Crystal record: NaLiAu2Se2 (P4mm)

NaLiAu2Se2 was derived from NaLiCu2Se2 (P4mm; itself made from NaCuTe by substitution) by replacing Cu by Au.

Method
Structure relaxed by PBEsol in the program VASP. Also run on that structure: the hybrid HSE06 (VASP). Relaxed separately: the machine-learned potential PET-OMat-S and LDA (GPAW).

Computing times, on virtual CPUs of a shared server
Method | k-points | One run
PBEsol (VASP) | 6×6×4 | not given
LDA (GPAW) | 6×6×4 | 32 s on 2 CPUs
MS2 (GPAW) | 6×6×4 | 1.8 min on 2 CPUs
HSE06 (VASP) | 4×4×2 | not given
PET-OMat-S | n/a | under 1 s on 1 CPU
One run is the wall time to compute the 6-atom cell from scratch, at fixed geometry with those k-points, plus any analysis of its bands, orbitals and charges, which differs between methods.

A machine-learned potential finds that this structure, once disturbed, distorts and gains at least 129 meV per atom.

Structure
The crystal is tetragonal (P4mm). Its primitive cell in extended XYZ format, in Å:
6
Lattice="0 2.8745 -2.8745 0 2.8745 2.8745 7.1533 0 0" pbc="T T T"
Li 1.389 2.875 0
Na 5.938 0 0
Au 3.519 1.437 1.437
Au 3.519 1.437 -1.437
Se 5.471 2.875 0
Se 1.623 0 0

Properties
Property | Method and value
Band gap (eV) | PBEsol gives 0.00, HSE06 gives 0.20, LDA gives 0.00
Formation energy (eV/atom) | PBEsol gives −0.444, PET-OMat-S gives −0.464, LDA gives −0.460
Volume per atom (Å³) | PBEsol gives 19.70, PET-OMat-S gives 20.98, LDA gives 19.03
Highest TO phonon at Γ (cm⁻¹) | PBEsol gives 200, PET-OMat-S gives 215

It has no band gap in PBEsol.

Stability
At 0 K, PBEsol finds it unstable, with imaginary vibration at the zone centre (down to 90i cm⁻¹).